Computed properties of CdHg4Se3Te2 (Imm2)

The starting structure is that of CdHg4Se5 (I-4m2), with 2/5 of the Se replaced by Te in one ordered arrangement.

We optimised the atoms and lattice with plane-wave r2SCAN in our DFT code, keeping the symmetry. For comparison we relaxed it with PBEsol (our DFT code) and the machine-learned potential PET-OMat-S.

Computing times, on virtual CPUs of a shared AMD EPYC server
Method | k-points | One run
r2SCAN (our DFT code) | 6×6×6 | 68 s on 4 CPUs
r2SCAN (VASP) | 6×6×6 | not given
PBEsol (our DFT code) | 6×6×6 | 1.8 min on 2 CPUs
PET-OMat-S | n/a | under 1 s on 1 CPU
One run is the wall time to compute the 10-atom cell from scratch, at fixed geometry with those k-points, plus any analysis of its bands, orbitals and charges, which differs between methods.

The crystal is orthorhombic (Imm2). Its primitive cell in POSCAR format:
CdHg4Se3Te2
1.0
-4.4962 0 0
0 4.4971 0
-2.2481 -2.2485 -15.7136
Se Cd Te Hg
3 1 2 4
Direct
0.2471 0.2529 0.5058
0.6528 0.8472 0.6943
0.4508 0.0492 0.0984
0.4972 0.5028 0.0057
0.0511 0.4489 0.8977
0.8488 0.6512 0.3025
0.9026 0.0974 0.1947
0.2946 0.7054 0.4108
0.6998 0.3002 0.6004
0.1051 0.8949 0.7897

Cd has 2 Se at 2.68 and 2 Te at 2.82 Å.

Property | r2SCAN | PBEsol | PET-OMat-S
Formation energy (eV/atom) | −0.306 | −0.231 | −0.244
Volume per atom (Å³) | 31.77 | 30.94 | 33.07
Bulk modulus (GPa) | n/a | 47 | 37
Shear modulus (GPa) | n/a | 14 | 14
Debye temperature from elasticity (K) | n/a | 145 | 146
Highest TO phonon at Γ (cm⁻¹) | n/a | 169 | 156

It has no band gap in r2SCAN. The force field Stillinger-Weber disagrees on the highest TO phonon at Γ, giving 232 cm⁻¹.

At 0 K, PBEsol finds no imaginary vibration at the zone centre.